Relaxed structures: Sc5Sb4S

Films of Sc5Sb4S with (100) faces were cut to different thicknesses. Each has the bulk's composition, and bare surfaces. Indices refer to the conventional cell of the ordered crystal (I4/mmm). On the cubic axes of the simpler crystal in which S and Sb aren't told apart, (100) is of the type {110}. The in-plane lattice was held at the bulk's, and all atoms relaxed.

Sc5Sb4S (I4/mmm), relaxed in r2SCAN+D3(BJ)-ATM:
{"group": "I4/mmm", "cell": {"a": 4.067, "c": 28.561}, "sites": [["S", "2b", 0, 0, 0.5], ["Sb", "4e", 0, 0, 0.0988], ["Sb", "4e", 0, 0, 0.3037], ["Sc", "2a", 0, 0, 0], ["Sc", "4e", 0, 0, 0.2013], ["Sc", "4e", 0, 0, 0.4089]]}

The (100) surface of Sc5Sb4S (I4/mmm), 4.0 Å film, relaxed in r2SCAN:
20
Lattice="28.6993 0 0 0 4.0873 0 0 0 15.0158" pbc="T T F"
Sb 11.542 2.044 6.073
Sb 17.157 2.044 6.073
Sb 5.649 2.044 6.247
Sb 23.05 2.044 6.247
S 0 2.044 6.69
Sc 8.617 2.044 6.847
Sc 20.082 2.044 6.847
Sc 14.35 2.044 6.898
Sc 2.755 2.044 7.028
Sc 25.945 2.044 7.028
Sc 11.595 0 7.988
Sc 17.104 0 7.988
Sc 0 0 8.118
Sc 5.732 0 8.168
Sc 22.967 0 8.168
S 14.35 0 8.326
Sb 8.7 0 8.769
Sb 19.999 0 8.769
Sb 2.808 0 8.943
Sb 25.892 0 8.943

The (100) surface of Sc5Sb4S (I4/mmm), 4.0 Å film, relaxed in PBEsol:
20
Lattice="28.3259 0 0 0 4.0317 0 0 0 15.0158" pbc="T T F"
Sb 11.383 2.016 6.061
Sb 16.943 2.016 6.061
Sb 5.566 2.016 6.254
Sb 22.759 2.016 6.254
S 0 2.016 6.717
Sc 8.495 2.016 6.83
Sc 19.83 2.016 6.83
Sc 14.163 2.016 6.862
Sc 2.711 2.016 7.03
Sc 25.615 2.016 7.03
Sc 11.452 0 7.985
Sc 16.874 0 7.985
Sc 0 0 8.154
Sc 5.667 0 8.186
Sc 22.658 0 8.186
S 14.163 0 8.299
Sb 8.597 0 8.762
Sb 19.729 0 8.762
Sb 2.78 0 8.955
Sb 25.546 0 8.955

The (100) surface of Sc5Sb4S (I4/mmm), 6.0 Å film, relaxed in r2SCAN:
30
Lattice="28.6993 0 0 0 4.0873 0 0 0 17.0317" pbc="T T F"
Sb 5.627 2.044 6.25
Sb 11.533 2.044 6.271
Sb 17.166 2.044 6.271
Sb 23.072 2.044 6.25
Sc 2.68 2.044 6.648
Sc 8.564 2.044 6.598
Sc 20.135 2.044 6.598
Sc 26.019 2.044 6.648
S 0 2.044 6.683
Sc 14.35 2.044 6.878
Sc 0 0 8.516
Sb 2.866 0 8.516
Sc 5.757 0 8.516
Sb 8.683 0 8.516
Sc 11.627 0 8.516
S 14.35 0 8.516
Sc 17.072 0 8.516
Sb 20.017 0 8.516
Sc 22.942 0 8.516
Sb 25.833 0 8.516
Sc 14.35 2.044 10.154
S 0 2.044 10.349
Sc 2.68 2.044 10.384
Sc 8.564 2.044 10.433
Sc 20.135 2.044 10.433
Sc 26.019 2.044 10.384
Sb 5.627 2.044 10.781
Sb 11.533 2.044 10.76
Sb 17.166 2.044 10.76
Sb 23.072 2.044 10.781

The (100) surface of Sc5Sb4S (I4/mmm), 6.0 Å film, relaxed in PBEsol:
30
Lattice="28.3259 0 0 0 4.0317 0 0 0 17.0317" pbc="T T F"
Sb 5.534 2.016 6.256
Sb 11.37 2.016 6.267
Sb 16.956 2.016 6.267
Sb 22.792 2.016 6.256
Sc 8.438 2.016 6.603
Sc 19.887 2.016 6.603
S 0 2.016 6.696
Sc 2.601 2.016 6.656
Sc 25.725 2.016 6.656
Sc 14.163 2.016 6.904
Sc 0 0 8.516
Sb 2.857 0 8.516
Sc 5.713 0 8.516
Sb 8.604 0 8.516
Sc 11.512 0 8.516
S 14.163 0 8.516
Sc 16.814 0 8.516
Sb 19.722 0 8.516
Sc 22.613 0 8.516
Sb 25.469 0 8.516
Sc 14.163 2.016 10.127
S 0 2.016 10.335
Sc 2.601 2.016 10.375
Sc 8.438 2.016 10.429
Sc 19.887 2.016 10.429
Sc 25.725 2.016 10.375
Sb 5.534 2.016 10.776
Sb 11.37 2.016 10.765
Sb 16.956 2.016 10.765
Sb 22.792 2.016 10.776

The (100) surface of Sc5Sb4S (I4/mmm), 8.1 Å film, relaxed in r2SCAN+D3(BJ)-ATM:
40
Lattice="28.5615 0 0 0 4.0669 0 0 0 19.0475" pbc="T T F"
Sb 11.501 2.033 6.12
Sb 17.06 2.033 6.12
Sb 5.573 2.033 6.222
Sb 22.988 2.033 6.222
Sc 8.541 2.033 6.643
Sc 20.021 2.033 6.643
S 0 2.033 6.811
Sc 2.657 2.033 6.864
Sc 14.281 2.033 6.899
Sc 25.904 2.033 6.864
Sc 11.6 0 8.204
Sc 16.961 0 8.204
Sc 5.717 0 8.315
Sc 22.844 0 8.315
Sb 8.629 0 8.55
S 14.281 0 8.508
Sb 19.933 0 8.55
Sc 0 0 8.578
Sb 2.84 0 8.734
Sb 25.722 0 8.734
Sb 11.441 2.033 10.314
Sb 17.121 2.033 10.314
S 0 2.033 10.54
Sb 5.652 2.033 10.498
Sc 14.281 2.033 10.47
Sb 22.909 2.033 10.498
Sc 8.563 2.033 10.732
Sc 19.998 2.033 10.732
Sc 2.681 2.033 10.843
Sc 25.881 2.033 10.843
Sc 0 0 12.148
Sc 11.623 0 12.184
S 14.281 0 12.236
Sc 16.938 0 12.184
Sc 5.74 0 12.405
Sc 22.822 0 12.405
Sb 8.707 0 12.825
Sb 19.854 0 12.825
Sb 2.78 0 12.927
Sb 25.782 0 12.927
